Computed properties of TiRuPtCu (Pmmm)

TiRuPtCu was derived from TiCoPtAl (Pmmm; itself made from TiAl3 by substitution) by replacing Al by Cu, then replacing Co by Ru.

How was it computed?
The geometry is from PBEsol (Quantum ESPRESSO, 45 Ry cutoff) under symmetry constraints. Values from the machine-learned potential SevenNet-l3i5 follow a separate relaxation.

Computing times, on virtual CPUs of a shared server
Method | k-points | One run
PBEsol (Quantum ESPRESSO) | 10×10×9 | 1.7 min on 8 CPUs
MS2 (GPAW) | 10×10×9 | not given
SevenNet-l3i5 | n/a | under 1 s on 1 CPU
One run is the wall time to compute the 4-atom cell from scratch, at fixed geometry with those k-points, plus any analysis of its bands, orbitals and charges, which differs between methods.

The density of states is a broadened average over interpolated bands, and can be 20% or more from the value at the Fermi level itself. The orbitals' densities at the program's own Fermi level add up to more than the PBEsol density of states. Two such values in three are over 10% too low, and some by half.

Where are the atoms?
Orthorhombic, Pmmm (No. 47), with a = 3.524 Å, b = 3.830 Å, c = 4.010 Å
Cu 1g (0, 1/2, 1/2)
Ti 1a (0, 0, 0)
Ru 1f (1/2, 1/2, 0)
Pt 1d (1/2, 0, 1/2)

What does the calculation predict?
Method | Formation energy (eV/atom) | Volume per atom (Å³) | Bulk modulus (GPa) | Density of states within 0.4 eV of E_F (states/eV per atom)
PBEsol | −0.490 | 13.53 | n/a | 0.70
SevenNet-l3i5 | −0.487 | 14.31 | 201 | n/a

It has no band gap in PBEsol.

What is known of its stability?
At 0 K, SevenNet-l3i5 finds no imaginary vibration in a supercell of 64 atoms.